Orthorhombic NaLi2N3O6 from first principles

NaLi2N3O6 was modelled from NaNO2 (Imm2) by replacing 66.7% of the Na by Li in an ordered pattern.

How was it computed?
The geometry is from PBEsol (VASP, 520 eV cutoff) under symmetry constraints. Single-point runs followed with the hybrid r2SCAN0 (VASP) and r2SCAN (VASP).

Computing times, on virtual CPUs of a shared server
Method | k-points | One run
PBEsol (VASP) | 5×5×5 | 1.8 min on 1 CPU
r2SCAN (VASP) | 5×5×5 | 5.4 min on 1 CPU
r2SCAN0 (VASP) | 3×3×3 | 5.3 min on 4 CPUs
One run is the wall time to compute the 12-atom cell from scratch, at fixed geometry with those k-points, plus any analysis of its bands, orbitals and charges, which differs between methods.

A machine-learned potential finds that this structure, once disturbed, distorts and gains at least 15 meV per atom.

Where are the atoms?
data_NaLi2N3O6
_symmetry_space_group_name_H-M 'Imm2'
_symmetry_Int_Tables_number 44
_cell_length_a 5.156
_cell_length_b 9.891
_cell_length_c 5.253
_cell_angle_alpha 90
_cell_angle_beta 90
_cell_angle_gamma 90
loop_
_atom_site_label
_atom_site_fract_x
_atom_site_fract_y
_atom_site_fract_z
N1 0 0 0.1383
N2 0 0.3223 0.1256
O1 0.295 0.1796 0.4934
O2 0.2073 0 0.0081
Na1 0 0 0.5971
Li1 0 0.3285 0.5786

What is known of its stability?
At 0 K, PBEsol finds it unstable, with imaginary vibration at the zone centre (down to 58i cm⁻¹).

What does the calculation predict?
Property | Method and value
Band gap (eV) | PBEsol gives 2.05, r2SCAN0 gives 5.06, r2SCAN gives 2.48
Formation energy (eV/atom) | PBEsol gives −0.971
Volume per atom (Å³) | PBEsol gives 11.16
Mean static permittivity | PBEsol gives 10.9
Harmonic-mean electron mass (m_e) | PBEsol gives 3.790, r2SCAN gives 3.604
Mean electronic permittivity | PBEsol gives 2.59

In PBEsol the gap is indirect; the valence edge is mainly O p and N p; the conduction edge is mainly N p and O p.